Relaxed structures: GeSe

In GeSe, every Se atom was replaced by S or Te. Each began in the structure of GeSe, and the atoms and the lattice relaxed within its symmetry.

GeTe (Fm-3m), unstable to distortion according to a learned potential, relaxed in MS2 (GPAW):
{"group": "Fm-3m", "cell": {"a": 5.877}, "sites": [["Ge", "4a", 0, 0, 0], ["Te", "4b", 0, 0, 0.5]]}

GeS (Fm-3m), held on the lattice of GeSe, relaxed in MS2 (GPAW):
{"group": "Fm-3m", "cell": {"a": 5.571}, "sites": [["Ge", "4a", 0, 0, 0], ["S", "4b", 0, 0, 0.5]]}
